Computed properties of Tl5Bi3 (I4/mcm)

Tl5Bi3 was derived from In5Bi3 (I4/mcm) by replacing In by Tl.

We optimised the atoms and lattice with plane-wave LDA, keeping the symmetry. We then ran r2SCAN+SOC on the result. For comparison we relaxed it with the machine-learned potential MACE-MPA-0.

Computing times, on virtual CPUs of a shared Intel Xeon (Granite Rapids) server
Method | k-points | One run
LDA | 5×5×5 | 2.4 min on 1 CPU
r2SCAN+SOC | 5×5×5 | 6 min on 4 CPUs
MACE-MPA-0 | n/a | under 1 s on 1 CPU
One run is the wall time to compute the 16-atom cell from scratch, at fixed geometry with those k-points, plus any analysis of its bands, orbitals and charges, which differs between methods.

A machine-learned potential finds that this structure, once disturbed, distorts and gains at least 6 meV per atom. The density of states is a broadened average over interpolated bands, and can be 20% or more from the value at the Fermi level itself.

Property | Method and value
Formation energy (eV/atom) | LDA gives 0.038, MACE-MPA-0 gives −0.001
Volume per atom (Å³) | LDA gives 29.13, MACE-MPA-0 gives 33.63
Bulk modulus (GPa) | LDA gives 42, MACE-MPA-0 gives 21
Density of states within 0.4 eV of E_F (states/eV per atom) | LDA gives 0.52, r2SCAN+SOC gives 0.45
Shear modulus (GPa) | LDA gives 7, MACE-MPA-0 gives 5

It has no band gap in LDA, and the states at the Fermi level are mainly Bi p and Tl p.

At 0 K, MACE-MPA-0 finds a vibration that is very soft or unstable. In LDA it is unstable against its elements.

Tetragonal, I4/mcm (No. 140), with a = 8.193 Å, c = 13.889 Å
Tl 4c (0, 0, 0), 16l (0.152, 0.348, 0.1654)
Bi 4a (0, 0, 1/4), 8h (0.362, 0.138, 0)